Crystal record: Pd3Fe (Pmmn)

This crystal was derived from Ni3Fe (Pm-3m) by replacing Ni by Pd, then relaxing it anew from a structure of space group Pmmn.

How was it computed?
PBE: plane-wave DFT (VASP), gave the structure
MACE-MPA-0: machine-learned potential, relaxed for itself

Computing times, on virtual CPUs of a shared server
Method | k-points | One run
PBE (VASP) | 8×7×8 | 2.8 min on 12 CPUs
MACE-MPA-0 | n/a | under 1 s on 1 CPU
One run is the wall time to compute the 8-atom cell from scratch, at fixed geometry with those k-points, plus any analysis of its bands, orbitals and charges, which differs between methods.

The density of states is a broadened average over interpolated bands, and can be 20% or more from the value at the Fermi level itself. Bulk Pd3Fe (Pmmn) was computed with parallel spins. At its relaxed geometry under PBE, one antiparallel start ends about 155 meV per magnetic atom higher, and no other order was tried.

Where are the atoms?
The crystal is orthorhombic (Pmmn). Its primitive cell in extended XYZ format, in Å:
8
Lattice="4.4462 0 0 0 5.5279 0 0 0 4.7768" pbc="T T T"
Fe 2.223 0 0.809
Fe 0 2.764 3.968
Pd 0 0 4.004
Pd 2.223 2.764 0.773
Pd 2.223 1.378 3.203
Pd 0 4.142 1.574
Pd 0 1.386 1.574
Pd 2.223 4.15 3.203

What does the calculation predict?
Property | PBE | MACE-MPA-0
Formation energy (eV/atom) | −0.095 | −0.093
Spin moment per atom (μB) | 1.02 | n/a
Volume per atom (Å³) | 14.68 | 14.77
Bulk modulus (GPa) | n/a | 165
Density of states at E_F (states/eV per atom) | 0.66 | n/a

It has no band gap in PBE, and the states at the Fermi level are mainly Pd d and Fe d.

What has been measured?
A sample of this composition has been made, with a cell that fits Fm-3m (Götze et al., 2022).

What is known of its stability?
At 0 K, MACE-MPA-0 finds no imaginary vibration in a supercell of 64 atoms. In PBE another structure, of space group Pm-3m, lies 3 meV/atom lower.